Relaxed structures: HfCo2Al

In HfCo2Al, one Hf atom in 8 was replaced by Zr or Ta. All runs used one cell of 32 atoms, in which the atoms and the lattice relaxed.

HfCo2Al (Fm-3m), spin-polarized, relaxed in PBEsol:
{"group": "Fm-3m", "cell": {"a": 5.964}, "sites": [["Al", "4b", 0, 0, 0.5], ["Co", "8c", 0.25, 0.25, 0.25], ["Hf", "4a", 0, 0, 0]]}

Zr substituting for Hf in HfCo2Al (Fm-3m), 1 in 8, spin-polarized, relaxed in PBEsol:
{"group": "Fm-3m", "cell": {"a": 11.936}, "sites": [["Al", "8c", 0.25, 0.25, 0.25], ["Al", "24e", 0, 0, 0.2505], ["Co", "32f", 0.125, 0.125, 0.375], ["Co", "32f", 0.1254, 0.1254, 0.1254], ["Hf", "4b", 0, 0, 0.5], ["Hf", "24d", 0, 0.25, 0.25], ["Zr", "4a", 0, 0, 0]]}

Zr substituting for Hf in HfCo2Al (Fm-3m), 1 in 8, spin-polarized, relaxed in r2SCAN:
{"group": "Fm-3m", "cell": {"a": 12.012}, "sites": [["Al", "8c", 0.25, 0.25, 0.25], ["Al", "24e", 0, 0, 0.2506], ["Co", "32f", 0.125, 0.125, 0.375], ["Co", "32f", 0.1254, 0.1254, 0.1254], ["Hf", "4b", 0, 0, 0.5], ["Hf", "24d", 0, 0.25, 0.25], ["Zr", "4a", 0, 0, 0]]}

Ta substituting for Hf in HfCo2Al (Fm-3m), 1 in 8, spin-polarized, relaxed in PBEsol:
{"group": "Fm-3m", "cell": {"a": 11.91}, "sites": [["Al", "8c", 0.25, 0.25, 0.25], ["Al", "24e", 0, 0, 0.2496], ["Co", "32f", 0.1226, 0.1226, 0.1226], ["Co", "32f", 0.1251, 0.1251, 0.3749], ["Hf", "4b", 0, 0, 0.5], ["Hf", "24d", 0, 0.25, 0.25], ["Ta", "4a", 0, 0, 0]]}

Ta substituting for Hf in HfCo2Al (Fm-3m), 1 in 8, spin-polarized, relaxed in r2SCAN:
{"group": "Fm-3m", "cell": {"a": 11.983}, "sites": [["Al", "8c", 0.25, 0.25, 0.25], ["Al", "24e", 0, 0, 0.2495], ["Co", "32f", 0.1227, 0.1227, 0.1227], ["Co", "32f", 0.125, 0.125, 0.375], ["Hf", "4b", 0, 0, 0.5], ["Hf", "24d", 0, 0.25, 0.25], ["Ta", "4a", 0, 0, 0]]}
